Relaxed structures: Cu2HgSiSe4

In Cu2HgSiSe4, every Se atom was replaced by S or Te. Each began in the structure of Cu2HgSiSe4, and the atoms and the lattice relaxed within its symmetry.

Cu2HgSiS4 (I-4), held on the lattice of Cu2HgSiSe4, relaxed in PBE (VASP):
{"group": "I-4", "cell": {"a": 5.717, "c": 11.486}, "sites": [["Cu", "2a", 0, 0, 0], ["Cu", "2c", 0, 0.5, 0.25], ["Hg", "2d", 0, 0.5, 0.75], ["S", "8g", 0.209, 0.2473, 0.3905], ["Si", "2b", 0, 0, 0.5]]}
